Al4N3P (I-42m)

This crystal was built from Ga4N3P (I-42m; itself made from GaN by substitution) by replacing Ga by Al.

Structure relaxed by r2SCAN in the program VASP. Also run on that structure: the hybrid HSE06 (VASP).

Computing times, on virtual CPUs of a shared Intel Xeon server
Method | k-points | One run
r2SCAN (VASP) | 7×7×7 | 1.9 min on 1 CPU
SCAN (VASP) | 7×7×7 | 3.2 min on 1 CPU
HLE17 (VASP) | 7×7×7 | 2.1 min on 1 CPU
HSE06 (VASP) | 4×4×4 | 3.3 min on 4 CPUs
HSE12 (VASP) | 4×4×4 | 3.8 min on 4 CPUs
One run is the wall time to compute the 8-atom cell from scratch, at fixed geometry with those k-points, plus any analysis of its bands, orbitals and charges, which differs between methods.

The formation energy's elemental references include orthorhombic P. A mobility here is the drift mobility that phonons alone allow, with no impurities, defects or alloy disorder; a Hall mobility can be 0.6 to 2 times that. It is from the Boltzmann equation at the r2SCAN geometry, with bands fitted to a separate HSE06 run and spin–orbit coupling added. The phonons and couplings are PBEsol's, as the program for them takes no meta-GGA. The phonons are adjusted to match the speeds of sound and zone-centre vibrations of r2SCAN (VASP), and PBEsol's permittivity is lowered by a rule tuned to measured ones. In tests with r2SCAN the mobility was 0.7 to 1.2 times the highest measured one for the purest crystals (Si, Ge, GaAs and InP). Across 33 crystals this ratio was typically 1.3, as it was with PBEsol, and between 0.8 and 5 in four cases out of five. A change of under about 10% can be numerical.

The crystal is tetragonal (I-42m). Its primitive cell in fractional coordinates:
a, b, c = 5.609, 5.609, 5.609 Å; α, β, γ = 130.57°, 130.57°, 72.5°
N 0.25 0.75 0.5
N 0 0 0
N 0.75 0.25 0.5
P 0.5 0.5 0
Al 0.9187 0.3569 0
Al 0.6431 0.6431 0.5618
Al 0.3569 0.9187 0
Al 0.0813 0.0813 0.4382

At 0 K, r2SCAN finds no imaginary vibration at the zone centre.

Method | Band gap (eV) | Formation energy (eV/atom) | Volume per atom (Å³) | Electron mobility at 300 K (mean over directions), in cm²/(V s)
r2SCAN | 1.44 | −1.213 | 12.44 | 1192
HSE06 | 1.91 | n/a | n/a | n/a

In r2SCAN the gap is indirect; the valence edge is mainly P p and N p; the conduction edge is mainly N s and Al p. PBEsol in the program Quantum ESPRESSO disagrees on the band gap, giving 0.81 eV. Local-orbital LDA in the program SIESTA disagrees on the band gap, giving 0.92 eV.